Crystal record: Ca7CoPb2O12 (C2)

The starting structure is that of Ca7CuPt2O12 (C2), with Cu replaced by Co, and Pt replaced by Pb.

Method
VASP relaxed the atoms and the lattice in PBE+U, with PBE PAW potentials (O, Ca_pv, Co, Pb_d), a 520 eV cutoff, Gaussian smearing of 0.05 eV, U = 3.32 eV on Co d and 3×3×4 k-points along the computed cell's own vectors. r2SCAN was run once at that geometry, with no U, from the same starting spins. The spins are collinear and spin–orbit coupling is left out, so no moment has an orbital part. An atom's moment is the part within a sphere round it, so the atoms' moments needn't add up to the cell's. In a test, such moments on V to Ni lay typically 0.2 to 0.4 μB from measured ordered moments.

Computing times, on virtual CPUs of a shared Intel Xeon server
Method | k-points | Work | Runs | Total CPU time
PBE+U (VASP) | 3×3×4 | 1 cell of 22 atoms, relaxed | 3 | 48 min
r2SCAN (VASP) | 3×3×4 | 1 cell of 22 atoms, fixed geometry | 1 | 48 min
A total includes any relaxation, mostly from another method's geometry, and further runs for band edges, spin states, other properties or references, whose cells and meshes can differ.

The PBE+U formation energy is against the pure elements, each relaxed by the same method but with no U on Co. It includes the fitted corrections of Wang et al. (2021) that the Materials Project uses: −0.687 eV for each O and −1.638 eV for each Co. In a test on known compounds, such values lay typically 0.05 eV per atom from measured enthalpies, and over 0.18 in one case of ten. It doesn't show whether the crystal is stable against other compounds.

Structure
The crystal is monoclinic (C2). Its 22-atom cell in POSCAR format:
Ca7CoPb2O12
1.0
4.9171 -4.8523 -0.1394
4.9171 4.8523 -0.1394
-0.3255 0 6.7877
O Ca Co Pb
12 7 1 2
Direct
0.9085 0.4666 0.4376
0.4311 0.6957 0.3017
0.5334 0.0915 0.5624
0.514 0.9308 0.9351
0.0692 0.486 0.0649
0.5719 0.3026 0.2107
0.098 0.1802 0.7316
0.3043 0.5689 0.6983
0.6974 0.4281 0.7893
0.1959 0.0627 0.2101
0.9373 0.8041 0.7899
0.8198 0.902 0.2684
0.9104 0.0896 0
0.5897 0.7514 0.6639
0.4185 0.2469 0.845
0.065 0.935 0.5
0.2486 0.4103 0.3361
0.2363 0.7637 0
0.7531 0.5815 0.155
0.6878 0.3122 0.5
0.0069 0.485 0.7463
0.515 0.9931 0.2537

Spin moments in μB, in the same order of atoms:
PBE+U: 0.06 0.00 0.06 0.00 0.00 0.06 0.00 0.00 0.06 0.00 0.00 0.00 0.00 0.00 0.00 0.00 0.00 0.00 0.00 2.64 0.00 0.00
r2SCAN: 0.09 0.00 0.09 0.00 0.00 0.08 0.00 0.00 0.08 0.00 0.00 0.00 0.00 0.00 0.00 0.00 0.00 0.00 0.00 2.60 −0.01 −0.01

Results
Net spin moment of the 22-atom cell: PBE+U gives 3.00 μB, r2SCAN gives 2.99 μB
Formation energy: PBE+U gives −2.521 eV/atom
Volume: PBE+U gives 14.70 Å³ per atom

In PBE+U the state given has parallel spins, and a gap at the computed k-points. Its spins started with sizes of 4 μB on Co. The crystal was relaxed from a start with parallel spins. No other order was tried, so the true one is left open. The relaxation kept the symmetry of the atoms and their starting spins. Any distortions of under 0.02 Å were then averaged out.